Relaxed structures: Ag2In5

One point defect at a time was put into Ag2In5: In vacancy (site 3 of 3); C interstitial. The perfect cell has 28 atoms. Its lattice was held, and the atoms relaxed.

Ag2In5 (C2/m), relaxed in r2SCAN:
{"group": "C2/m", "cell": {"a": 10.19, "b": 4.43, "c": 7.196, "beta": 99.84}, "sites": [["Ag", "4i", 0.0749, 0, 0.6978], ["In", "2b", 0, 0.5, 0], ["In", "4i", 0.1365, 0.5, 0.4311], ["In", "4i", 0.2141, 0, 0.142]]}

A neutral In vacancy (site 3 of 3) in Ag2In5 (C2/m), 28-atom cell, relaxed in r2SCAN:
{"group": "C2/m", "cell": {"a": 14.392, "b": 8.859, "c": 10.19, "beta": 99.84}, "sites": [["Ag", "4i", 0.1149, 0.5, 0.9199], ["Ag", "4i", 0.1774, 0, 0.0636], ["Ag", "8j", 0.1502, 0.2803, 0.4393], ["In", "2d", 0, 0.5, 0.5], ["In", "4g", 0, 0.1933, 0], ["In", "4i", 0.0767, 0.5, 0.2147], ["In", "4i", 0.0774, 0, 0.2897], ["In", "4i", 0.1916, 0, 0.5947], ["In", "4i", 0.209, 0.5, 0.6659], ["In", "8j", 0.0629, 0.2431, 0.7093], ["In", "8j", 0.2356, 0.3106, 0.1352]]}

A neutral In vacancy (site 3 of 3) in Ag2In5 (C2/m), 28-atom cell, relaxed in PBEsol:
{"group": "C2/m", "cell": {"a": 14.411, "b": 8.687, "c": 10.073, "beta": 99.95}, "sites": [["Ag", "4i", 0.1243, 0.5, 0.9159], ["Ag", "4i", 0.173, 0, 0.0446], ["Ag", "8j", 0.1534, 0.2838, 0.4254], ["In", "2d", 0, 0.5, 0.5], ["In", "4g", 0, 0.1993, 0], ["In", "4i", 0.07, 0.5, 0.2031], ["In", "4i", 0.0802, 0, 0.2774], ["In", "4i", 0.1873, 0, 0.5891], ["In", "4i", 0.2081, 0.5, 0.6632], ["In", "8j", 0.0624, 0.2386, 0.7046], ["In", "8j", 0.2335, 0.3047, 0.1407]]}

A neutral C interstitial in Ag2In5 (C2/m), 28-atom cell, relaxed in r2SCAN:
{"group": "C2/m", "cell": {"a": 14.392, "b": 8.859, "c": 10.19, "beta": 99.84}, "sites": [["Ag", "4i", 0.1513, 0.5, 0.9211], ["Ag", "4i", 0.1623, 0, 0.9136], ["Ag", "8j", 0.1488, 0.2496, 0.4343], ["C", "2b", 0, 0.5, 0], ["In", "2c", 0, 0, 0.5], ["In", "2d", 0, 0.5, 0.5], ["In", "4g", 0, 0.2324, 0], ["In", "4i", 0.0664, 0, 0.2248], ["In", "4i", 0.0708, 0.5, 0.2234], ["In", "4i", 0.2188, 0.5, 0.634], ["In", "4i", 0.2193, 0, 0.6409], ["In", "8j", 0.0761, 0.2507, 0.7081], ["In", "8j", 0.2135, 0.2375, 0.1353]]}

A neutral C interstitial in Ag2In5 (C2/m), 28-atom cell, relaxed in PBEsol:
{"group": "C2/m", "cell": {"a": 14.411, "b": 8.687, "c": 10.073, "beta": 99.95}, "sites": [["Ag", "4i", 0.1499, 0.5, 0.9245], ["Ag", "4i", 0.1595, 0, 0.9172], ["Ag", "8j", 0.1498, 0.251, 0.4315], ["C", "2b", 0, 0.5, 0], ["In", "2c", 0, 0, 0.5], ["In", "2d", 0, 0.5, 0.5], ["In", "4g", 0, 0.2273, 0], ["In", "4i", 0.0724, 0, 0.2286], ["In", "4i", 0.0737, 0.5, 0.2248], ["In", "4i", 0.215, 0.5, 0.6344], ["In", "4i", 0.2159, 0, 0.6373], ["In", "8j", 0.0746, 0.2499, 0.7125], ["In", "8j", 0.2141, 0.2415, 0.1353]]}
